Computed properties of YLuSi2O7 (C2/m)

YLuSi2O7 was modelled from YScSi2O7 (C2; itself made from Sc2Si2O7 by substitution) by rearranging the Sc and Y atoms into a pattern of space group C2, then replacing Sc by Lu.

Method
Structure relaxed by PBE in the program VASP. Relaxed separately: the machine-learned potential MACE-MPA-0.

Computing times, on virtual CPUs of a shared server
Method | k-points | One run
PBE (VASP) | 4×3×3 | 3.9 min on 2 CPUs
revTPSS (VASP) | 4×3×3 | 4.4 min on 6 CPUs
HSE06 (VASP) | 2×2×2 | 6.5 min on 16 CPUs
MACE-MPA-0 | n/a | under 1 s on 1 CPU
One run is the wall time to compute the 22-atom cell from scratch, at fixed geometry with those k-points, plus any analysis of its bands, orbitals and charges, which differs between methods.

PBE (VASP): With the Lu_3 pseudopotential, Lu's bonds to O and F come out up to about 1% shorter than in all-electron runs with the same functional, and volumes up to 4% smaller.

Structure
data_YLuSi2O7
_symmetry_space_group_name_H-M 'C2/m'
_symmetry_Int_Tables_number 12
_cell_length_a 10.512
_cell_length_b 8.954
_cell_length_c 6.844
_cell_angle_alpha 90
_cell_angle_beta 117.46
_cell_angle_gamma 90
loop_
_atom_site_label
_atom_site_fract_x
_atom_site_fract_y
_atom_site_fract_z
O1 0.1097 0.349 0.3826
O2 0.3905 0.3489 0.134
O3 0.2419 0 0.241
O4 0.1421 0 0.5241
O5 0.6425 0 0.0271
Si1 0.7958 0 0.0199
Si2 0.2933 0 0.5077
Lu1 0 0.1901 0.5
Y1 0 0.3056 0

Y has 6 O at 2.25 to 2.36 Å; Lu has 6 O at 2.20 to 2.25 Å; Si has 4 O at 1.64 to 1.65 Å.

Properties
Property | Method and value
Band gap (eV) | PBE gives 4.85
Formation energy (eV/atom) | PBE gives −3.273, MACE-MPA-0 gives −3.425
Volume per atom (Å³) | PBE gives 12.99, MACE-MPA-0 gives 13.07
Bulk modulus (GPa) | MACE-MPA-0 gives 142
Harmonic-mean electron mass (m_e) | PBE gives 0.489
Highest TO phonon at Γ (cm⁻¹) | PBE gives 1063, MACE-MPA-0 gives 1050

In PBE the gap is direct; the valence edge is mainly O p.

Stability
At 0 K, PBE finds no imaginary vibration at the zone centre.